Relaxed structures: CaY2In9

One point defect at a time was put into CaY2In9: In vacancy (site 2 of 4); O interstitial. The perfect cell has 24 atoms. Its lattice was held, and the atoms relaxed.

CaY2In9 (P4/mmm), relaxed in r2SCAN+rVV10:
{"group": "P4/mmm", "cell": {"a": 4.607, "c": 13.837}, "sites": [["Ca", "1a", 0, 0, 0], ["In", "1c", 0.5, 0.5, 0], ["In", "2e", 0, 0.5, 0.5], ["In", "2h", 0.5, 0.5, 0.3339], ["In", "4i", 0, 0.5, 0.1678], ["Y", "2g", 0, 0, 0.3358]]}

A neutral In vacancy (site 2 of 4) in CaY2In9 (P4/mmm), 24-atom cell, relaxed in r2SCAN:
{"group": "Fmmm", "cell": {"a": 9.272, "b": 9.272, "c": 27.833}, "sites": [["Ca", "8d", 0.25, 0, 0.25], ["In", "4b", 0, 0, 0.5], ["In", "8c", 0, 0.25, 0.25], ["In", "8e", 0.25, 0.25, 0], ["In", "8i", 0, 0, 0.1642], ["In", "8i", 0, 0, 0.3354], ["In", "16j", 0.25, 0.25, 0.1647], ["In", "16m", 0, 0.2401, 0.0782], ["Y", "16n", 0.2457, 0, 0.4182]]}

A neutral In vacancy (site 2 of 4) in CaY2In9 (P4/mmm), 24-atom cell, relaxed in PBEsol:
{"group": "Fmmm", "cell": {"a": 9.166, "b": 9.166, "c": 27.567}, "sites": [["Ca", "8d", 0.25, 0, 0.25], ["In", "4b", 0, 0, 0.5], ["In", "8c", 0, 0.25, 0.25], ["In", "8e", 0.25, 0.25, 0], ["In", "8i", 0, 0, 0.1642], ["In", "8i", 0, 0, 0.3354], ["In", "16j", 0.25, 0.25, 0.1647], ["In", "16m", 0, 0.24, 0.0783], ["Y", "16n", 0.2455, 0, 0.4182]]}

A neutral In vacancy (site 2 of 4) in CaY2In9 (P4/mmm), 24-atom cell, relaxed in r2SCAN+rVV10:
{"group": "Fmmm", "cell": {"a": 9.213, "b": 9.213, "c": 27.673}, "sites": [["Ca", "8d", 0.25, 0, 0.25], ["In", "4b", 0, 0, 0.5], ["In", "8c", 0, 0.25, 0.25], ["In", "8e", 0.25, 0.25, 0], ["In", "8i", 0, 0, 0.1644], ["In", "8i", 0, 0, 0.3352], ["In", "16j", 0.25, 0.25, 0.1649], ["In", "16m", 0, 0.2401, 0.0782], ["Y", "16n", 0.246, 0, 0.4182]]}

A neutral O interstitial in CaY2In9 (P4/mmm), 24-atom cell, relaxed in r2SCAN:
{"group": "Fmmm", "cell": {"a": 9.272, "b": 9.272, "c": 27.833}, "sites": [["Ca", "8h", 0, 0.2417, 0], ["In", "8f", 0.25, 0.25, 0.25], ["In", "8g", 0.2331, 0, 0.5], ["In", "8i", 0, 0, 0.0883], ["In", "8i", 0, 0, 0.2501], ["In", "8i", 0, 0, 0.4145], ["In", "16j", 0.25, 0.25, 0.084], ["In", "16n", 0.2467, 0, 0.3317], ["O", "4a", 0, 0, 0], ["Y", "16m", 0, 0.2488, 0.168]]}

A neutral O interstitial in CaY2In9 (P4/mmm), 24-atom cell, relaxed in PBEsol:
{"group": "Fmmm", "cell": {"a": 9.166, "b": 9.166, "c": 27.567}, "sites": [["Ca", "8h", 0, 0.2423, 0], ["In", "8f", 0.25, 0.25, 0.25], ["In", "8g", 0.2326, 0, 0.5], ["In", "8i", 0, 0, 0.0887], ["In", "8i", 0, 0, 0.25], ["In", "8i", 0, 0, 0.4143], ["In", "16j", 0.25, 0.25, 0.0842], ["In", "16n", 0.2469, 0, 0.3315], ["O", "4a", 0, 0, 0], ["Y", "16m", 0, 0.2493, 0.1681]]}

A neutral O interstitial in CaY2In9 (P4/mmm), 24-atom cell, relaxed in r2SCAN+rVV10:
{"group": "Fmmm", "cell": {"a": 9.213, "b": 9.213, "c": 27.673}, "sites": [["Ca", "8h", 0, 0.2431, 0], ["In", "8f", 0.25, 0.25, 0.25], ["In", "8g", 0.2338, 0, 0.5], ["In", "8i", 0, 0, 0.0881], ["In", "8i", 0, 0, 0.2501], ["In", "8i", 0, 0, 0.4146], ["In", "16j", 0.25, 0.25, 0.0838], ["In", "16n", 0.2468, 0, 0.3317], ["O", "4a", 0, 0, 0], ["Y", "16m", 0, 0.2489, 0.1679]]}
